Relaxed structures: TiO2

In TiO2, one Ti atom in 16 was replaced by Li, Co or Ni. All runs used one cell of 48 atoms, in which the atoms and the lattice relaxed.

TiO2 (P42/mnm), relaxed in SG4 (VASP):
{"group": "P4_2/mnm", "cell": {"a": 4.595, "c": 2.942}, "sites": [["O", "4f", 0.1955, 0.8045, 0.5], ["Ti", "2a", 0, 0, 0]]}

Li substituting for Ti in TiO2 (P42/mnm), 1 in 16, spin-polarized, relaxed in r2SCAN (our DFT code):
{"group": "Fmmm", "cell": {"a": 11.854, "b": 13.024, "c": 13.035}, "sites": [["Li", "4a", 0, 0, 0], ["O", "8i", 0, 0, 0.157], ["O", "8i", 0, 0, 0.349], ["O", "16j", 0.25, 0.25, 0.0993], ["O", "16m", 0, 0.2487, 0.0986], ["O", "16n", 0.2492, 0, 0.1517], ["O", "16o", 0.1238, 0.0985, 0.5], ["O", "16o", 0.1358, 0.1042, 0], ["O", "32p", 0.1251, 0.1526, 0.2503], ["Ti", "4b", 0, 0, 0.5], ["Ti", "8c", 0, 0.25, 0.25], ["Ti", "8f", 0.25, 0.25, 0.25], ["Ti", "8g", 0.2479, 0, 0], ["Ti", "16n", 0.1225, 0, 0.2448], ["Ti", "16o", 0.1244, 0.2456, 0]]}

Li substituting for Ti in TiO2 (P42/mnm), 1 in 16, spin-polarized, relaxed in PBEsol (our DFT code):
{"group": "Fmmm", "cell": {"a": 11.799, "b": 13.002, "c": 13.012}, "sites": [["Li", "4a", 0, 0, 0], ["O", "8i", 0, 0, 0.1569], ["O", "8i", 0, 0, 0.3489], ["O", "16j", 0.25, 0.25, 0.0996], ["O", "16m", 0, 0.249, 0.0989], ["O", "16n", 0.25, 0, 0.1519], ["O", "16o", 0.124, 0.0988, 0.5], ["O", "16o", 0.1354, 0.1039, 0], ["O", "32p", 0.1251, 0.1524, 0.2502], ["Ti", "4b", 0, 0, 0.5], ["Ti", "8c", 0, 0.25, 0.25], ["Ti", "8f", 0.25, 0.25, 0.25], ["Ti", "8g", 0.2467, 0, 0], ["Ti", "16n", 0.1225, 0, 0.2451], ["Ti", "16o", 0.1247, 0.2447, 0]]}

Co substituting for Ti in TiO2 (P42/mnm), 1 in 16, spin-polarized, relaxed in r2SCAN (our DFT code):
48
Lattice="4.5994 -4.5994 5.8953 -4.5994 -4.5991 -5.895 4.5991 -4.5991 -5.8947" pbc="T T T"
O 1.389 -7.802 -8.857
Ti 2.305 -6.884 -7.352
O 3.191 -10.594 -5.891
Ti 4.591 -9.193 -5.891
O 1.39 -7.802 -5.891
O -1.403 -6 -5.892
O 3.174 -6.018 -5.892
Co 4.595 -4.597 -5.89
O 5.495 -10.09 -4.415
O 3.694 -8.302 -4.417
Ti 2.305 -6.884 -4.425
O 0.889 -5.497 -4.416
O 5.495 -5.497 -4.449
O -0.899 -3.696 -4.417
O 3.695 -3.697 -4.45
O 3.201 -5.991 -2.962
O 3.192 -10.599 -2.944
Ti 4.596 -9.198 -2.943
O 1.39 -7.802 -2.926
O 5.997 -7.793 -2.944
O -1.407 -5.999 -2.944
Ti -0.003 -4.598 -2.944
Ti 4.596 -4.598 -2.931
O 1.398 -3.194 -2.944
O 5.489 -10.097 -1.471
O 3.701 -8.296 -1.472
Ti 2.283 -6.907 -1.456
Ti 6.903 -6.905 -1.468
O 0.896 -5.491 -1.472
O 5.492 -5.494 -1.479
O -0.905 -3.703 -1.473
O 3.698 -3.7 -1.479
Ti 2.288 -2.29 -1.467
Ti 4.592 -9.192 0.004
O 1.417 -7.775 0.003
O 5.993 -7.792 0.004
O 3.201 -5.991 0.004
Ti 4.595 -4.597 0.007
O 1.399 -3.199 0.004
Ti 2.283 -6.906 1.47
Ti 6.904 -6.906 1.474
O 5.491 -5.493 1.487
O 3.698 -3.7 1.487
Ti 2.288 -2.29 1.474
Ti 4.596 -4.598 2.945
O 3.201 -5.991 2.969
O 5.496 -5.498 4.456
O 3.694 -3.696 4.456

Ni substituting for Ti in TiO2 (P42/mnm), 1 in 16, relaxed in r2SCAN (our DFT code):
48
Lattice="4.5823 -4.5822 5.8945 -4.5739 -4.5739 -5.8945 4.5821 -4.5822 -5.8944" pbc="T T T"
O 0.885 -10.029 -10.365
O -0.866 -8.277 -10.368
Ti -0.01 -9.137 -8.86
O 1.403 -7.76 -8.825
Ti 2.294 -11.436 -7.363
O 0.906 -10.049 -7.375
O -0.887 -8.256 -7.375
Ti -2.296 -6.843 -7.364
Ti 2.334 -6.834 -7.35
O 3.191 -10.542 -5.9
Ti 0.009 -9.15 -5.889
O 1.433 -7.731 -5.899
O -1.381 -5.971 -5.9
O 3.25 -5.916 -5.901
Ti 2.299 -11.445 -4.435
O 5.478 -10.06 -4.425
O 0.905 -10.049 -4.425
O -0.886 -8.256 -4.427
O 3.699 -8.254 -4.425
Ti -2.308 -6.837 -4.436
Ti 2.324 -6.841 -4.401
O 0.909 -5.464 -4.425
O -0.897 -3.686 -4.425
O 3.192 -10.553 -2.954
O 1.403 -7.76 -2.971
O 5.985 -7.763 -2.954
O -1.389 -5.972 -2.953
O 1.402 -3.179 -2.954
Ti 4.591 -9.16 -2.95
Ti -0.009 -9.137 -2.926
O 3.188 -5.973 -2.93
Ti 0.008 -4.579 -2.95
O 5.491 -10.047 -1.48
O 3.686 -8.27 -1.481
Ti 2.269 -6.898 -1.456
O 0.896 -5.478 -1.48
O -0.881 -3.673 -1.481
O 0.886 -10.029 -1.433
O -0.867 -8.276 -1.431
Ni 0.011 -9.153 -0.005
Ti 4.588 -9.157 -0.003
O 1.347 -7.818 -0.007
O 5.973 -7.76 -0.006
O 3.163 -6.001 -0.006
Ti 0.006 -4.574 -0.003
O 1.403 -3.188 -0.006
Ti 2.265 -6.899 1.493
O 3.189 -5.973 2.924

Ni substituting for Ti in TiO2 (P42/mnm), 1 in 16, relaxed in PBEsol (our DFT code):
48
Lattice="4.5766 -4.5766 5.8683 -4.5695 -4.5697 -5.8684 4.5767 -4.5768 -5.8686" pbc="T T T"
O 0.884 -10.019 -10.319
O -0.867 -8.268 -10.321
Ti -0.011 -9.121 -8.81
O 1.401 -7.751 -8.787
Ti 2.297 -11.431 -7.331
O 0.905 -10.039 -7.345
O -0.887 -8.247 -7.342
Ti -2.306 -6.828 -7.331
Ti 2.327 -6.827 -7.311
O 3.187 -10.532 -5.876
Ti 0.009 -9.144 -5.864
O 1.429 -7.725 -5.877
O -1.381 -5.965 -5.875
O 3.245 -5.91 -5.876
Ti 2.303 -11.438 -4.415
O 0.904 -10.039 -4.406
O 5.472 -10.049 -4.407
O -0.887 -8.248 -4.409
O 3.693 -8.246 -4.406
Ti -2.313 -6.821 -4.416
Ti 2.326 -6.828 -4.374
O 0.907 -5.461 -4.407
O -0.895 -3.682 -4.406
O 1.401 -7.751 -2.961
O 3.188 -10.542 -2.942
Ti -0.011 -9.121 -2.926
Ti 4.584 -9.146 -2.934
O 5.977 -7.754 -2.941
O -1.388 -5.966 -2.941
O 3.187 -5.966 -2.918
Ti 0.006 -4.571 -2.934
O 1.4 -3.177 -2.941
O 5.484 -10.036 -1.475
O 3.681 -8.26 -1.475
O 0.894 -5.472 -1.475
O -0.882 -3.67 -1.475
O 0.885 -10.019 -1.43
O -0.868 -8.267 -1.428
Ti 2.26 -6.895 -1.442
Ni 0.009 -9.144 -0.005
Ti 4.584 -9.148 0
O 1.344 -7.81 -0.008
O 5.967 -7.752 -0.007
O 3.159 -5.995 -0.008
Ti 0.007 -4.572 0
O 1.399 -3.184 -0.007
Ti 2.267 -6.887 1.494
O 3.187 -5.965 2.908

Ni substituting for Ti in TiO2 (P42/mnm), 1 in 16, relaxed in SG4 (VASP):
48
Lattice="4.5811 -4.5812 5.8733 -4.5719 -4.5719 -5.8732 4.5812 -4.5811 -5.8733" pbc="T T T"
O 0.889 -10.027 -10.323
O -0.867 -8.272 -10.325
Ti -0.008 -9.134 -8.828
O 1.403 -7.757 -8.792
Ti 2.3 -11.439 -7.335
O 0.908 -10.046 -7.348
O -0.887 -8.253 -7.345
Ti -2.303 -6.837 -7.336
Ti 2.334 -6.83 -7.331
O 3.192 -10.539 -5.878
Ti 4.582 -9.153 -5.872
Ti 0.011 -9.148 -5.876
O 1.434 -7.729 -5.878
O -1.381 -5.967 -5.878
O 3.249 -5.914 -5.879
Ti 2.299 -11.442 -4.417
O 5.478 -10.057 -4.409
O 0.908 -10.046 -4.407
O -0.885 -8.253 -4.411
O 3.699 -8.252 -4.408
Ti -2.305 -6.837 -4.418
Ti 2.324 -6.836 -4.391
O 0.909 -5.464 -4.409
O -0.896 -3.683 -4.408
O 1.403 -7.757 -2.963
O 3.194 -10.55 -2.941
Ti 4.593 -9.161 -2.936
Ti -0.008 -9.134 -2.924
O 5.984 -7.76 -2.941
O -1.387 -5.968 -2.941
O 3.189 -5.97 -2.918
Ti 0.009 -4.582 -2.935
O 1.403 -3.179 -2.942
O 5.491 -10.044 -1.474
O 3.686 -8.266 -1.475
Ti 2.268 -6.897 -1.457
O 0.897 -5.476 -1.474
O -0.881 -3.672 -1.475
O 0.888 -10.027 -1.433
O -0.867 -8.271 -1.431
Ti 4.582 -9.152 0
Ni 0.012 -9.15 -0.004
O 1.348 -7.815 -0.006
O 5.973 -7.758 -0.005
O 3.164 -6 -0.006
O 1.401 -3.185 -0.004
Ti 2.264 -6.898 1.482
O 3.189 -5.97 2.91
